Ga4Al5InP4Sb6 (Cm)

Ga4Al5InP4Sb6 was built from Ga2Al3P2Sb3 (R3m; itself made from AlSb by substitution) by replacing 16.7% of the Al by In in an ordered pattern.

How was it computed?
The geometry is from r2SCAN (VASP, 450 eV cutoff) under symmetry constraints. Single-point runs followed with G0W0@r2SCAN (VASP).

Computing times, on virtual CPUs of a shared Intel Xeon server
Method | k-points | One run
r2SCAN (VASP) | 5×3×5 | 3.7 min on 8 CPUs
HSE06 (VASP) | 3×2×3 | 8.3 min on 16 CPUs
G0W0@r2SCAN (VASP) | 2×1×2 | 6.2 min on 16 CPUs
evGW0@r2SCAN (VASP) | 2×1×2 | 13 min on 16 CPUs
One run is the wall time to compute the 20-atom cell from scratch, at fixed geometry with those k-points, plus any analysis of its bands, orbitals and charges, which differs between methods.

The G0W0@r2SCAN gap is rough, as its basis and k-mesh aren't fully converged. Spin-orbit coupling is left out of the properties listed below, though the crystal holds Sb. The formation energy's elemental references include orthorhombic P.

Where are the atoms?
The crystal is monoclinic (Cm). Its primitive cell in POSCAR format:
Ga4Al5InP4Sb6
1.0
-4.1806 0 0
0 -7.2186 -0.0061
2.0903 1.2175 17.1887
In Al P Ga Sb
1 5 4 4 6
Direct
0.0019 0.001 0.0037
0.5002 0.4997 0.0003
0.8916 0.2986 0.7833
0.3908 0.796 0.7817
0.6967 0.8988 0.3934
0.1974 0.399 0.3948
0.3725 0.1244 0.7451
0.8716 0.6242 0.7433
0.1776 0.7241 0.3551
0.6782 0.2277 0.3563
0.3033 0.1008 0.6067
0.8028 0.6009 0.6056
0.1084 0.6989 0.2167
0.6092 0.2069 0.2183
0.9694 0.3344 0.9389
0.4679 0.8112 0.9358
0.7746 0.9252 0.5492
0.2749 0.4245 0.5497
0.0826 0.0273 0.1653
0.5783 0.5264 0.1567

What is known of its stability?
At 0 K, the machine-learned potential PET-OMat-S finds no imaginary vibration in a supercell of 40 atoms. Its r2SCAN energy of mixing from Ga2Al3P2Sb3 and Ga2In3P2Sb3 in the R3m structure is +8 meV/atom.

What does the calculation predict?
Property | r2SCAN | G0W0@r2SCAN
Band gap (eV) | 0.44 | 0.76
Formation energy (eV/atom) | −0.314 | n/a
Volume per atom (Å³) | 25.93 | n/a
Harmonic-mean electron mass (m_e) | 0.200 | n/a

In r2SCAN the gap is direct in this ordered cell; the valence edge is mainly Sb p; the conduction edge is mainly Al s and P s. The self-consistent evGW0@r2SCAN in the program VASP gives a band gap of 0.85 eV. PBEsol in the program VASP disagrees on the band gap, giving 0.04 eV.